Relaxed structures: FeCl2

A uniaxial stress strained FeCl2 along [010]. Positive strain is tensile. The atoms and the rest of the lattice relaxed, so that the only stress is the imposed one.

FeCl2 (C2/m), +0.5% uniaxial strain along [010], spin-polarized, not the ground state, relaxed in rev-vdW-DF2 (VASP):
{"group": "C2/m", "cell": {"a": 6.206, "b": 3.46, "c": 6.123, "beta": 109.78}, "sites": [["Cl", "4i", 0.2489, 0, 0.7617], ["Fe", "2a", 0, 0, 0]]}

FeCl2 (C2/m), +1% uniaxial strain along [010], spin-polarized, not the ground state, relaxed in rev-vdW-DF2 (VASP):
{"group": "C2/m", "cell": {"a": 6.198, "b": 3.477, "c": 6.114, "beta": 109.69}, "sites": [["Cl", "4i", 0.2498, 0, 0.7619], ["Fe", "2a", 0, 0, 0]]}

FeCl2 (C2/m), +1.5% uniaxial strain along [010], spin-polarized, not the ground state, relaxed in rev-vdW-DF2 (VASP):
{"group": "C2/m", "cell": {"a": 6.19, "b": 3.495, "c": 6.103, "beta": 109.59}, "sites": [["Cl", "4i", 0.2493, 0.5, 0.238], ["Fe", "2a", 0, 0, 0]]}

FeCl2 (C2/m), +1.5% uniaxial strain along [010], other dimensions held, spin-polarized, not the ground state, relaxed in rev-vdW-DF2 (VASP):
{"group": "C2/m", "cell": {"a": 6.215, "b": 3.495, "c": 6.149, "beta": 110.27}, "sites": [["Cl", "4i", 0.2484, 0, 0.7632], ["Fe", "2a", 0, 0, 0]]}
